Computed properties of TaNbCo6Al4 (Pmm2)

This crystal was built from TiCo3Al2 (Pmma; itself made from CoAl by substitution) by replacing 50% of the Ti by Ta in an ordered pattern, then replacing Ti by Nb.

Our DFT code relaxed the cell in PBE, with our DFT code's soft PAW datasets, plane waves to 420 eV, Gaussian smearing of 0.1 eV. That geometry also served for r2SCAN (our DFT code) and rev-vdW-DF2 (VASP). A copy was also relaxed with the machine-learned potential PET-OMat-S.

Computing times, on virtual CPUs of a shared Intel Xeon (Granite Rapids) server
Method | k-points | One run
PBE (our DFT code) | 6×11×4 | 77 s on 16 CPUs
rev-vdW-DF2 (VASP) | 6×11×4 | not given
r2SCAN (our DFT code) | 6×11×4 | 3.3 min on 6 CPUs
PET-OMat-S | n/a | under 1 s on 1 CPU
One run is the wall time to compute the 12-atom cell from scratch, at fixed geometry with those k-points, plus any analysis of its bands, orbitals and charges, which differs between methods.

The density of states is a broadened average over interpolated bands, and can be 20% or more from the value at the Fermi level itself. The spins were started parallel, and another order may lie lower.

The crystal is orthorhombic (Pmm2). Its primitive cell in extended XYZ format, in Å:
12
Lattice="0 5.8782 0 2.959 0 0 0 0 -8.8247" pbc="T T T"
Al 0 1.47 -7.321
Al 0 4.409 -1.503
Al 0 4.409 -4.406
Al 0 1.47 -4.42
Ta 0 4.409 -7.31
Nb 0 1.47 -1.517
Co 1.48 2.944 -8.813
Co 1.48 5.874 -8.813
Co 1.48 2.944 -2.98
Co 1.48 5.874 -2.98
Co 1.48 2.941 -5.855
Co 1.48 5.876 -5.855

Formation energy (eV/atom): PBE gives −0.425, PET-OMat-S gives −0.421
Spin moment per atom (μB): PBE gives 0.33, r2SCAN gives 0.36, rev-vdW-DF2 gives 0.28
Volume per atom (Å³): PBE gives 12.79, PET-OMat-S gives 12.82
Bulk modulus (GPa): PET-OMat-S gives 166
Density of states within 0.4 eV of E_F (states/eV per atom): PBE gives 0.58, r2SCAN gives 0.37, rev-vdW-DF2 gives 0.68

It has no band gap in PBE.

At 0 K, PET-OMat-S finds no imaginary vibration in a supercell of 24 atoms.